Relaxed structures: V2RhPd2

Films of V2RhPd2 with (110) faces were cut to different thicknesses. Each has the bulk's composition, and bare surfaces. Indices refer to the conventional cell of the ordered crystal (I4/mmm). The in-plane lattice was held at the bulk's, and all atoms relaxed.

V2RhPd2 (I4/mmm), relaxed in PBEsol:
{"group": "I4/mmm", "cell": {"a": 2.692, "c": 18.782}, "sites": [["Pd", "4e", 0, 0, 0.1944], ["Rh", "2a", 0, 0, 0], ["V", "4e", 0, 0, 0.4043]]}

The (110) surface of V2RhPd2 (I4/mmm), 3.8 Å film, relaxed in r2SCAN:
10
Lattice="3.8273 0 0 -1.9137 9.4737 0 0 0 14.9037" pbc="T T F"
Rh 1.914 0 6.034
Pd 1.914 3.315 6.502
Pd 0 6.158 6.502
V 0 1.408 6.71
V 1.914 8.066 6.71
V 1.914 1.408 8.194
V 0 8.066 8.194
Pd 0 3.315 8.402
Pd 1.914 6.158 8.402
Rh 0 0 8.87

The (110) surface of V2RhPd2 (I4/mmm), 3.8 Å film, relaxed in PBEsol:
10
Lattice="3.8075 0 0 -1.9038 9.3907 0 0 0 14.9037" pbc="T T F"
Rh 1.904 0 6.062
Pd 1.904 3.37 6.534
Pd 0 6.021 6.534
V 0 1.423 6.711
V 1.904 7.968 6.711
V 1.904 1.423 8.193
V 0 7.968 8.193
Pd 0 3.37 8.37
Pd 1.904 6.021 8.37
Rh 0 0 8.842

The (110) surface of V2RhPd2 (I4/mmm), 5.7 Å film, relaxed in r2SCAN:
15
Lattice="3.8273 0 0 -1.9137 9.4737 0 0 0 16.8075" pbc="T T F"
Pd 1.914 3.545 6.409
Pd 0 5.929 6.409
Rh 1.914 0 6.527
V 0 1.798 6.715
V 1.914 7.675 6.715
Rh 0 0 8.404
V 1.914 1.866 8.404
Pd 0 3.743 8.404
Pd 1.914 5.731 8.404
V 0 7.608 8.404
V 0 1.798 10.093
V 1.914 7.675 10.093
Rh 1.914 0 10.281
Pd 1.914 3.545 10.398
Pd 0 5.929 10.398

The (110) surface of V2RhPd2 (I4/mmm), 5.7 Å film, relaxed in PBEsol:
15
Lattice="3.8075 0 0 -1.9038 9.3907 0 0 0 16.8075" pbc="T T F"
Pd 1.904 3.555 6.441
Pd 0 5.836 6.441
Rh 1.904 0 6.546
V 0 1.795 6.705
V 1.904 7.596 6.705
Rh 0 0 8.404
V 1.904 1.854 8.404
Pd 0 3.707 8.404
Pd 1.904 5.683 8.404
V 0 7.537 8.404
V 0 1.795 10.102
V 1.904 7.596 10.102
Rh 1.904 0 10.262
Pd 1.904 3.555 10.366
Pd 0 5.836 10.366

The (110) surface of V2RhPd2 (I4/mmm), 7.6 Å film, relaxed in r2SCAN:
20
Lattice="3.8273 0 0 -1.9137 9.4737 0 0 0 18.7112" pbc="T T F"
Pd 1.914 3.499 6.373
Pd 0 5.975 6.373
Rh 1.914 0 6.536
V 0 1.741 6.756
V 1.914 7.733 6.756
Pd 0 3.747 8.309
Pd 1.914 5.727 8.309
Rh 0 0 8.434
V 1.914 1.887 8.444
V 0 7.586 8.444
Rh 1.914 0 10.277
V 0 1.887 10.267
V 1.914 7.586 10.267
Pd 1.914 3.747 10.402
Pd 0 5.727 10.402
V 1.914 1.741 11.955
V 0 7.733 11.955
Rh 0 0 12.175
Pd 0 3.499 12.338
Pd 1.914 5.975 12.338

The (110) surface of V2RhPd2 (I4/mmm), 7.6 Å film, relaxed in PBEsol:
20
Lattice="3.8075 0 0 -1.9038 9.3907 0 0 0 18.7112" pbc="T T F"
Pd 1.904 3.511 6.417
Pd 0 5.88 6.417
Rh 1.904 0 6.566
V 0 1.73 6.724
V 1.904 7.661 6.724
Pd 0 3.707 8.327
Pd 1.904 5.684 8.327
Rh 0 0 8.436
V 1.904 1.874 8.457
V 0 7.517 8.457
Rh 1.904 0 10.275
V 0 1.874 10.254
V 1.904 7.517 10.254
Pd 1.904 3.707 10.384
Pd 0 5.684 10.384
V 1.904 1.73 11.987
V 0 7.661 11.987
Rh 0 0 12.145
Pd 0 3.511 12.295
Pd 1.904 5.88 12.295
